Crystal record: Ru3Co3Al2 (P-6m2)

This crystal was built from Ir3Co3Al2 (P-6m2; itself made from Co3Al by substitution) by replacing Ir by Ru.

GPAW relaxed the cell in PBEsol, with GPAW's PBE PAW data sets, plane waves to 650 eV, Gaussian smearing of 0.1 eV. That geometry also served for r2SCAN (VASP). A copy was also relaxed with the machine-learned potential SevenNet-l3i5 and LDA (VASP).

Computing times, on virtual CPUs of a shared server
Method | k-points | One run
PBEsol (GPAW) | 8×8×9 | 2.1 min on 8 CPUs
LDA (VASP) | 8×8×9 | not given
r2SCAN (VASP) | 8×8×9 | not given
SevenNet-l3i5 | n/a | under 1 s on 1 CPU
One run is the wall time to compute the 8-atom cell from scratch, at fixed geometry with those k-points, plus any analysis of its bands, orbitals and charges, which differs between methods.

The density of states is a broadened average over interpolated bands, and can be 20% or more from the value at the Fermi level itself. The spins were started parallel, and another order may lie lower.

The crystal is hexagonal, P-6m2 (No. 187), with a = 5.254 Å, c = 4.147 Å. Its sites are Al 1e (2/3, 1/3, 0), 1d (1/3, 2/3, 1/2); Co 3j (0.1672, 0.3344, 0); Ru 3k (0.3314, 0.1657, 1/2).

Formation energy (eV/atom): PBEsol gives −0.058, SevenNet-l3i5 gives −0.136
Spin moment per atom (μB): PBEsol gives 0.53, r2SCAN gives 0.92, LDA gives 0.38
Volume per atom (Å³): PBEsol gives 12.39, SevenNet-l3i5 gives 12.83
Bulk modulus (GPa): SevenNet-l3i5 gives 211
Density of states at E_F (states/eV per atom): PBEsol gives 1.25, r2SCAN gives 1.17, LDA gives 1.47

It has no band gap in PBEsol, and the states at the Fermi level are mainly Co d and Ru d.

At 0 K, SevenNet-l3i5 finds no imaginary vibration in a supercell of 64 atoms.